Mo5Pt4 (I4/mmm)

The starting structure is a calculated one from the Alexandria database (agm003267168).

Method
We optimised the atoms and lattice with plane-wave r2SCAN in our DFT code, keeping the symmetry. We then ran the hybrid HSE06 (our DFT code) on the result. For comparison we relaxed it with PBEsol (our DFT code) and the machine-learned potential PET-OMAD-S.

Computing times, on virtual CPUs of a shared AMD EPYC server
Method | k-points | One run
r2SCAN (our DFT code) | 9×9×9 | 57 s on 1 CPU
r2SCAN (VASP) | 9×9×9 | not given
PBEsol (our DFT code) | 9×9×9 | 35 s on 1 CPU
r2SCAN+SOC (our DFT code) | 9×9×9 | 1.8 min on 2 CPUs
HSE06 (our DFT code) | 9×9×9 | 54 s on 16 CPUs
HISS (our DFT code) | 9×9×9 | 55 s on 16 CPUs
PET-OMAD-S | n/a | under 1 s on 1 CPU
One run is the wall time to compute the 9-atom cell from scratch, at fixed geometry with those k-points, plus any analysis of its bands, orbitals and charges, which differs between methods.

HSE06 tends to make a metal's bands too wide and its moments too large, so a GGA is often nearer to measurement. The density of states is a broadened average over interpolated bands, and can be 20% or more from the value at the Fermi level itself.

Structure
{"space_group": "I4/mmm (No. 139)", "abc_angstrom": [8.418, 8.418, 3.889], "angles": [90, 90, 90], "sites": [["Mo", "2a", 0, 0, 0], ["Mo", "8h", 0.3286, 0.3286, 0], ["Pt", "8i", 0, 0.3265, 0]]}

Stability
At 0 K, PBEsol finds no imaginary vibration at the zone centre.

Properties
Property | r2SCAN | HSE06 | PBEsol | PET-OMAD-S
Formation energy (eV/atom) | −0.211 | n/a | −0.235 | −0.231
Volume per atom (Å³) | 15.31 | n/a | 15.05 | 15.01
Bulk modulus (GPa) | n/a | n/a | 288 | 285
Density of states at E_F (states/eV per atom) | 0.76 | 0.61 | 0.79 | n/a
Shear modulus (GPa) | n/a | n/a | 123 | 112
Debye temperature from elasticity (K) | n/a | n/a | 381 | 364
Highest phonon at Γ (cm⁻¹) | n/a | n/a | 238 | 229

It has no band gap in r2SCAN, and the states at the Fermi level are mainly Mo d and Pt d. It has none in HSE06 or HISS either. The force field MEAM disagrees on the highest TO phonon at Γ, giving 335 cm⁻¹.